Relaxed structures: NaLi3S2

One point defect at a time was put into NaLi3S2: S interstitial; F interstitial; O interstitial. The perfect cell has 24 atoms. Its lattice was held, and the atoms relaxed.

NaLi3S2 (Fd-3m), relaxed in r2SCAN (VASP):
{"group": "Fd-3m", "origin": 2, "cell": {"a": 11.731}, "sites": [["Li", "48f", 0.0836, 0.375, 0.875], ["Na", "16c", 0, 0, 0], ["S", "32e", 0.0048, 0.0048, 0.2452]]}

A neutral S interstitial in NaLi3S2 (Fd-3m), 24-atom cell, spin-polarized, relaxed in r2SCAN (VASP):
{"group": "F-43m", "cell": {"a": 11.731}, "sites": [["Li", "24f", 0, 0, 0.2192], ["Li", "24g", 0.0491, 0.25, 0.75], ["Na", "16e", 0.1367, 0.1367, 0.3633], ["S", "4d", 0.25, 0.25, 0.75], ["S", "16e", 0.1047, 0.1047, 0.6047], ["S", "16e", 0.127, 0.127, 0.127]]}

A neutral S interstitial in NaLi3S2 (Fd-3m), 24-atom cell, spin-polarized, relaxed in LDA (VASP):
{"group": "F-43m", "cell": {"a": 11.509}, "sites": [["Li", "24f", 0, 0, 0.2021], ["Li", "24g", 0.0308, 0.25, 0.25], ["Na", "16e", 0.113, 0.113, 0.613], ["S", "4a", 0, 0, 0], ["S", "16e", 0.1228, 0.1228, 0.3772], ["S", "16e", 0.1459, 0.1459, 0.8541]]}

A neutral F interstitial in NaLi3S2 (Fd-3m), 24-atom cell, spin-polarized, relaxed in r2SCAN (VASP):
{"group": "F-43m", "cell": {"a": 11.731}, "sites": [["F", "4d", 0.25, 0.25, 0.75], ["Li", "24f", 0, 0, 0.22], ["Li", "24g", 0.0753, 0.25, 0.75], ["Na", "16e", 0.1392, 0.1392, 0.3608], ["S", "16e", 0.1079, 0.1079, 0.6079], ["S", "16e", 0.1254, 0.1254, 0.1254]]}

A neutral F interstitial in NaLi3S2 (Fd-3m), 24-atom cell, spin-polarized, relaxed in LDA (VASP):
{"group": "F-43m", "cell": {"a": 11.509}, "sites": [["F", "4d", 0.25, 0.25, 0.75], ["Li", "24f", 0, 0, 0.2226], ["Li", "24g", 0.0741, 0.25, 0.75], ["Na", "16e", 0.1396, 0.1396, 0.3604], ["S", "16e", 0.1067, 0.1067, 0.6067], ["S", "16e", 0.1252, 0.1252, 0.1252]]}

A neutral O interstitial in NaLi3S2 (Fd-3m), 24-atom cell, spin-polarized, relaxed in r2SCAN (VASP):
{"group": "F-43m", "cell": {"a": 11.731}, "sites": [["Li", "24f", 0, 0, 0.2183], ["Li", "24g", 0.082, 0.25, 0.75], ["Na", "16e", 0.1431, 0.1431, 0.3569], ["O", "4d", 0.25, 0.25, 0.75], ["S", "16e", 0.1056, 0.1056, 0.6056], ["S", "16e", 0.1246, 0.1246, 0.1246]]}

A neutral O interstitial in NaLi3S2 (Fd-3m), 24-atom cell, spin-polarized, relaxed in LDA (VASP):
{"group": "F-43m", "cell": {"a": 11.509}, "sites": [["Li", "24f", 0, 0, 0.2201], ["Li", "24g", 0.0817, 0.25, 0.75], ["Na", "16e", 0.1428, 0.1428, 0.3572], ["O", "4d", 0.25, 0.25, 0.75], ["S", "16e", 0.104, 0.104, 0.604], ["S", "16e", 0.1246, 0.1246, 0.1246]]}
